Monoclinic TiSiN2O from first principles

The starting structure is that of Si2N2O (Cmc2_1), with half of the Si replaced by Ti in one ordered arrangement.

How was it computed?
VASP relaxed the cell in PBE, with PBE PAW potentials (N, O, Si, Ti_sv), a 520 eV cutoff, Gaussian smearing of 0.02 eV. That geometry also served for r2SCAN (VASP). A copy was also relaxed with the machine-learned potential SevenNet-0+D3(BJ).

Computing times, on virtual CPUs of a shared server
Method | k-points | One run
PBE (VASP) | 5×5×5 | 2.5 min on 1 CPU
r2SCAN (VASP) | 5×5×5 | 3.6 min on 2 CPUs
SevenNet-0+D3(BJ) | n/a | under 1 s on 1 CPU
One run is the wall time to compute the 10-atom cell from scratch, at fixed geometry with those k-points, plus any analysis of its bands, orbitals and charges, which differs between methods.

Where are the atoms?
{"space_group": "Cc (No. 9)", "abc_angstrom": [9.606, 5.846, 5.127], "angles": [90, 90.07, 90], "sites": [["N", "4a", 0.2192, 0.1028, 0.5904], ["N", "4a", 0.2722, 0.3697, 0.1332], ["O", "4a", 0.0096, 0.1989, 0.2297], ["Si", "4a", 0.1765, 0.1437, 0.2648], ["Ti", "4a", 0.3225, 0.6614, 0.2746]]}

Ti has 3 N at 1.91 to 1.94 and 1 O at 1.83 Å; Si has 3 N at 1.74 to 1.75 and 1 O at 1.65 Å.

What is known of its stability?
At 0 K, SevenNet-0+D3(BJ) finds no imaginary vibration in a supercell of 80 atoms.

What does the calculation predict?
Method | Band gap (eV) | Formation energy (eV/atom) | Volume per atom (Å³) | Bulk modulus (GPa)
PBE | 2.43 | −1.707 | 14.40 | n/a
SevenNet-0+D3(BJ) | n/a | −1.772 | 14.16 | 86
r2SCAN | 2.76 | n/a | n/a | n/a

In PBE the gap is direct; the valence edge is mainly N p and O p; the conduction edge is mainly Ti d.